Relaxed structures: Sr3Ga2As4

In Sr3Ga2As4, one Ga atom in 6 was replaced by Zn or Cd. All runs used one cell of 27 atoms, in which the atoms and the lattice relaxed.

Sr3Ga2As4 (C2/m), relaxed in SG4 (VASP):
{"group": "C2/m", "cell": {"a": 13.854, "b": 4.173, "c": 9.558, "beta": 123.83}, "sites": [["As", "4i", 0.1018, 0, 0.4074], ["As", "4i", 0.1866, 0.5, 0.0932], ["Ga", "4i", 0.1837, 0.5, 0.3431], ["Sr", "2a", 0, 0, 0], ["Sr", "4i", 0.1237, 0.5, 0.7318]]}

Sr3Ga2As4 (C2/m), relaxed in r2SCAN+SOC (our DFT code):
{"group": "C2/m", "cell": {"a": 14.263, "b": 4.247, "c": 10.252, "beta": 127.27}, "sites": [["As", "4i", 0.104, 0, 0.3883], ["As", "4i", 0.1906, 0.5, 0.1088], ["Ga", "4i", 0.1914, 0.5, 0.3438], ["Sr", "2a", 0, 0, 0], ["Sr", "4i", 0.1182, 0.5, 0.7596]]}

Zn substituting for Ga in Sr3Ga2As4 (C2/m), 1 in 6, relaxed in r2SCAN (our DFT code):
27
Lattice="7.0956 -6.2371 0.2235 7.0956 6.2371 0.2235 -5.8227 0 7.8868" pbc="T T T"
Sr 7.041 -2.079 0.246
As 2.094 -2.079 0.868
As 2.042 2.099 0.868
As 9.138 -0.02 1.092
Sr 3.835 -4.185 2.243
Sr 3.835 0.027 2.243
Sr 3.873 4.158 2.186
Ga 0.656 -2.079 2.793
Ga 0.641 2.119 2.839
Ga 7.737 -0.04 3.063
As -0.857 -0.011 3.216
As 6.171 -2.079 3.419
As 6.239 2.09 3.439
As 2.115 -2.079 4.909
As 2.18 2.011 4.876
As 9.275 0.068 5.099
Ga 0.635 0.007 5.312
Zn 7.759 -2.079 5.533
Ga 7.731 2.072 5.536
Sr 4.537 -4.107 6.106
Sr 4.537 -0.052 6.106
Sr 4.49 4.158 6.091
As -0.822 0.017 7.235
As 6.332 -2.079 7.495
As 6.274 2.062 7.458
Sr 1.287 2.083 8.089
Sr 1.287 6.234 8.089

Zn substituting for Ga in Sr3Ga2As4 (C2/m), 1 in 6, relaxed in PBEsol (our DFT code):
27
Lattice="6.9735 -6.1566 0.3091 6.9735 6.1566 0.3091 -5.6218 0 7.7105" pbc="T T T"
Sr 6.918 -2.052 0.332
As 2.107 -2.052 0.828
As 2.051 2.071 0.831
As 9.024 -0.019 1.14
Sr 3.726 -4.129 2.331
Sr 3.726 0.025 2.331
Sr 3.761 4.104 2.274
Ga 0.655 -2.052 2.749
Ga 0.637 2.091 2.797
Ga 7.611 -0.039 3.107
As -0.859 -0.012 3.205
As 6.048 -2.052 3.494
As 6.115 2.064 3.514
As 2.197 -2.052 4.829
As 2.248 2 4.802
As 9.222 0.052 5.111
Ga 0.713 0.007 5.266
Zn 7.728 -2.052 5.566
Ga 7.687 2.045 5.575
Sr 4.611 -4.052 6.012
Sr 4.611 -0.052 6.012
Sr 4.559 4.104 5.993
As -0.755 0.016 7.184
As 6.289 -2.052 7.52
As 6.219 2.036 7.493
Sr 1.367 2.055 7.999
Sr 1.367 6.154 7.999

Zn substituting for Ga in Sr3Ga2As4 (C2/m), 1 in 6, relaxed in SG4 (VASP):
27
Lattice="6.9541 -6.1467 0.3452 6.9541 6.1467 0.3452 -5.5648 0 7.6802" pbc="T T T"
Sr 6.902 -2.049 0.365
As 2.118 -2.049 0.827
As 2.064 2.066 0.83
As 9.018 -0.017 1.175
Sr 3.734 4.098 2.327
Sr 3.704 -4.12 2.376
Sr 3.704 0.023 2.376
Ga 0.664 -2.049 2.75
Ga 0.647 2.087 2.797
Ga 7.601 -0.038 3.143
As -0.851 -0.011 3.215
As 6.038 -2.049 3.536
As 6.103 2.06 3.56
As 2.228 -2.049 4.824
As 2.274 1.999 4.799
As 9.228 0.05 5.144
Ga 0.741 0.007 5.27
Zn 7.733 -2.049 5.603
Ga 7.695 2.042 5.615
Sr 4.654 -4.047 6.007
Sr 4.654 -0.051 6.007
Sr 4.601 4.098 5.989
As -0.728 0.015 7.191
As 6.226 2.034 7.536
As 6.293 -2.049 7.566
Sr 1.403 2.052 8.007
Sr 1.403 6.144 8.007

Zn substituting for Ga in Sr3Ga2As4 (C2/m), 1 in 6, relaxed in HSE06 (our DFT code):
27
Lattice="7.1069 -6.2342 0.2068 7.1069 6.2342 0.2068 -5.8518 0 7.9279" pbc="T T T"
Sr 7.047 -2.078 0.234
As 2.1 -2.078 0.872
As 2.043 2.1 0.871
As 9.149 -0.022 1.078
Sr 3.848 -4.186 2.23
Sr 3.848 0.03 2.23
Sr 3.891 4.156 2.165
Ga 0.654 -2.078 2.802
Ga 0.635 2.114 2.848
Ga 7.742 -0.036 3.055
As -0.86 -0.013 3.223
As 6.176 -2.078 3.404
As 6.247 2.091 3.43
As 2.098 -2.078 4.93
As 2.176 1.997 4.887
As 9.282 0.081 5.094
Ga 0.621 0.005 5.329
Zn 7.761 -2.078 5.526
Ga 7.728 2.073 5.536
Sr 4.511 -4.101 6.132
Sr 4.511 -0.055 6.132
Sr 4.467 4.156 6.116
As -0.844 0.02 7.257
As 6.325 -2.078 7.503
As 6.263 2.058 7.464
Sr 1.272 2.081 8.113
Sr 1.272 6.231 8.113

Cd substituting for Ga in Sr3Ga2As4 (C2/m), 1 in 6, relaxed in r2SCAN (our DFT code) (doubtful):
27
Lattice="7.1127 -6.2768 0.1921 7.1127 6.2768 0.1921 -5.8746 0 7.9648" pbc="T T T"
Sr 0.009 0.002 0.003
Sr 7.047 -2.092 0.203
Sr 7.122 2.09 0.196
As 2.089 -2.092 0.871
As 2.032 2.12 0.871
As 9.144 -0.028 1.063
Sr 3.85 -4.221 2.211
Sr 3.85 0.037 2.211
Sr 3.84 4.185 2.241
Ga 0.658 -2.092 2.805
Ga 0.625 2.106 2.838
Ga 7.738 -0.014 3.031
As -0.861 -0.026 3.225
As 6.144 -2.092 3.321
As 6.252 2.118 3.417
As 2.075 -2.092 4.948
As 2.226 1.913 4.855
As 9.339 0.179 5.047
Ga 0.603 -0.013 5.337
Cd 7.815 -2.092 5.54
Ga 7.716 2.105 5.529
Sr 4.496 -4.111 6.158
Sr 4.496 -0.073 6.158
Sr 4.467 4.185 6.158
As -0.852 0.033 7.263
As 6.261 2.059 7.455
As 6.257 -2.092 7.622

Cd substituting for Ga in Sr3Ga2As4 (C2/m), 1 in 6, relaxed in PBEsol (our DFT code):
27
Lattice="6.9868 -6.1944 0.2863 6.9868 6.1944 0.2863 -5.6599 0 7.7732" pbc="T T T"
Sr 0.009 0.004 0.005
Sr 6.925 -2.065 0.297
Sr 6.996 2.061 0.292
As 2.092 -2.065 0.83
As 2.043 2.093 0.833
As 9.03 -0.029 1.12
Sr 3.738 -4.158 2.296
Sr 3.738 0.029 2.296
Sr 3.722 4.13 2.336
Ga 0.653 -2.065 2.762
Ga 0.623 2.078 2.797
Ga 7.61 -0.013 3.084
As -0.867 -0.026 3.217
As 6.022 -2.065 3.416
As 6.119 2.091 3.504
As 2.302 1.897 4.781
As 2.167 -2.065 4.858
As 9.288 0.167 5.067
Ga 0.689 -0.012 5.287
Cd 7.786 -2.065 5.576
Ga 7.676 2.077 5.574
Sr 4.588 -4.058 6.047
Sr 4.588 -0.072 6.047
Sr 4.545 4.13 6.053
As -0.773 0.031 7.209
As 6.213 2.034 7.496
As 6.216 -2.065 7.642

Cd substituting for Ga in Sr3Ga2As4 (C2/m), 1 in 6, relaxed in SG4 (VASP):
27
Lattice="6.9681 -6.1837 0.3248 6.9681 6.1837 0.3248 -5.6004 0 7.7392" pbc="T T T"
Sr 0.006 0.005 0.008
Sr 6.914 -2.061 0.332
Sr 6.974 2.056 0.333
As 2.098 -2.061 0.828
As 2.06 2.088 0.833
As 9.028 -0.027 1.158
Sr 3.717 -4.144 2.339
Sr 3.717 0.021 2.339
Sr 3.693 4.122 2.394
Ga 0.659 -2.061 2.764
Ga 0.634 2.072 2.797
Ga 7.602 -0.011 3.122
As -0.862 -0.025 3.23
As 6.015 -2.061 3.462
As 6.106 2.086 3.555
As 2.203 -2.061 4.848
As 2.33 1.895 4.779
As 9.299 0.166 5.104
Ga 0.721 -0.013 5.289
Cd 7.794 -2.061 5.62
Ga 7.689 2.074 5.614
Sr 4.639 -4.054 6.036
Sr 4.639 -0.068 6.036
Sr 4.592 4.122 6.048
As -0.742 0.028 7.215
As 6.226 2.033 7.54
As 6.218 -2.061 7.691

Cd substituting for Ga in Sr3Ga2As4 (C2/m), 1 in 6, relaxed in r2SCAN+SOC (our DFT code):
27
Lattice="7.1127 -6.2775 0.1889 7.1127 6.2775 0.1889 -5.8783 0 7.9686" pbc="T T T"
Sr 0.009 0.002 0.003
Sr 7.047 -2.093 0.199
Sr 7.122 2.091 0.192
As 2.089 -2.093 0.872
As 2.032 2.12 0.87
As 9.144 -0.028 1.059
Sr 3.85 -4.222 2.208
Sr 3.85 0.037 2.208
Sr 3.841 4.185 2.238
Ga 0.657 -2.093 2.805
Ga 0.625 2.106 2.838
Ga 7.738 -0.014 3.027
As -0.862 -0.026 3.224
As 6.144 -2.093 3.317
As 6.251 2.118 3.413
As 2.072 -2.093 4.949
As 2.223 1.914 4.856
As 9.335 0.179 5.045
Ga 0.6 -0.013 5.337
Cd 7.812 -2.093 5.537
Ga 7.713 2.105 5.526
Sr 4.492 -4.112 6.158
Sr 4.492 -0.073 6.158
Sr 4.462 4.185 6.158
As -0.855 0.033 7.263
As 6.257 2.059 7.452
As 6.254 -2.093 7.619

Cd substituting for Ga in Sr3Ga2As4 (C2/m), 1 in 6, relaxed in HSE06 (our DFT code):
27
Lattice="7.1233 -6.2721 0.1709 7.1233 6.2721 0.1709 -5.9083 0 8.0126" pbc="T T T"
Sr 0.012 0.002 0.005
Sr 7.054 -2.091 0.184
Sr 7.136 2.089 0.176
As 2.094 -2.091 0.878
As 2.034 2.121 0.872
As 9.158 -0.031 1.043
Sr 3.864 -4.222 2.194
Sr 3.864 0.041 2.194
Sr 3.862 4.181 2.218
Ga 0.654 -2.091 2.817
Ga 0.62 2.104 2.846
Ga 7.743 -0.013 3.017
As -0.864 -0.025 3.231
As 6.153 -2.091 3.302
As 6.259 2.116 3.402
As 2.211 1.909 4.869
As 2.054 -2.091 4.97
As 9.334 0.181 5.04
Ga 0.584 -0.011 5.354
Cd 7.802 -2.091 5.53
Ga 7.708 2.102 5.525
Sr 4.461 -4.106 6.185
Sr 4.461 -0.075 6.185
Sr 4.434 4.181 6.188
As -0.879 0.037 7.287
As 6.245 2.054 7.458
As 6.246 -2.091 7.622
